Relaxed structures: Mn3Ga

In Mn3Ga, one Ga atom in 6 was replaced by Fe, Co or Ni. All runs used one cell of 24 atoms, in which the atoms and the lattice relaxed.

Mn3Ga (P63/mmc), spin-polarized, not the ground state, relaxed in r2SCAN+rVV10:
{"group": "P6_3/mmc", "cell": {"a": 5.439, "c": 4.419}, "sites": [["Ga", "2c", "1/3", "2/3", 0.25], ["Mn", "6h", 0.1684, 0.3368, 0.75]]}

Fe substituting for Ga in Mn3Ga (P63/mmc), 1 in 6, spin-polarized, not the ground state, relaxed in r2SCAN:
{"group": "R32", "cell": {"a": 9.529, "c": 13.343}, "sites": [["Fe", "3a", 0, 0, 0], ["Ga", "6c", 0, 0, 0.3339], ["Ga", "9e", 0, 0.332, 0.5], ["Mn", "9d", 0, 0.4974, 0], ["Mn", "9e", 0, 0.8356, 0.5], ["Mn", "18f", 0.0005, 0.836, 0.1644], ["Mn", "18f", 0.0044, 0.5007, 0.6662]]}

Fe substituting for Ga in Mn3Ga (P63/mmc), 1 in 6, spin-polarized, not the ground state, relaxed in PBEsol (doubtful):
{"group": "R32", "cell": {"a": 8.744, "c": 12.183}, "sites": [["Fe", "3a", 0, 0, 0], ["Ga", "6c", 0, 0, 0.3285], ["Ga", "9e", 0, 0.333, 0.5], ["Mn", "9d", 0, 0.5081, 0], ["Mn", "9e", 0, 0.8293, 0.5], ["Mn", "18f", 0.0004, 0.8283, 0.8412], ["Mn", "18f", 0.0084, 0.5053, 0.6666]]}

Fe substituting for Ga in Mn3Ga (P63/mmc), 1 in 6, spin-polarized, not the ground state, relaxed in r2SCAN+rVV10:
{"group": "R32", "cell": {"a": 9.475, "c": 13.28}, "sites": [["Fe", "3b", 0, 0, 0.5], ["Ga", "6c", 0, 0, 0.1661], ["Ga", "9d", 0, 0.3322, 0], ["Mn", "9d", 0, 0.8354, 0], ["Mn", "9e", 0, 0.4973, 0.5], ["Mn", "18f", 0.0004, 0.836, 0.6646], ["Mn", "18f", 0.0041, 0.5005, 0.1664]]}

Co substituting for Ga in Mn3Ga (P63/mmc), 1 in 6, spin-polarized, not the ground state, relaxed in r2SCAN:
{"group": "R32", "cell": {"a": 9.516, "c": 13.314}, "sites": [["Co", "3b", 0, 0, 0.5], ["Ga", "6c", 0, 0, 0.1659], ["Ga", "9d", 0, 0.3311, 0], ["Mn", "9d", 0, 0.835, 0], ["Mn", "9e", 0, 0.4981, 0.5], ["Mn", "18f", 0.0012, 0.8368, 0.3364], ["Mn", "18f", 0.0043, 0.4997, 0.1667]]}

Co substituting for Ga in Mn3Ga (P63/mmc), 1 in 6, spin-polarized, not the ground state, relaxed in PBEsol (doubtful):
{"group": "R32", "cell": {"a": 8.742, "c": 12.199}, "sites": [["Co", "3a", 0, 0, 0], ["Ga", "6c", 0, 0, 0.3297], ["Ga", "9e", 0, 0.3325, 0.5], ["Mn", "9d", 0, 0.5081, 0], ["Mn", "9e", 0, 0.8281, 0.5], ["Mn", "18f", 0.001, 0.8294, 0.8405], ["Mn", "18f", 0.0091, 0.5062, 0.6661]]}

Co substituting for Ga in Mn3Ga (P63/mmc), 1 in 6, spin-polarized, not the ground state, relaxed in r2SCAN+rVV10:
{"group": "R32", "cell": {"a": 9.46, "c": 13.257}, "sites": [["Co", "3b", 0, 0, 0.5], ["Ga", "6c", 0, 0, 0.166], ["Ga", "9d", 0, 0.3312, 0], ["Mn", "9d", 0, 0.835, 0], ["Mn", "9e", 0, 0.4981, 0.5], ["Mn", "18f", 0.0011, 0.8366, 0.3361], ["Mn", "18f", 0.0042, 0.4997, 0.1668]]}
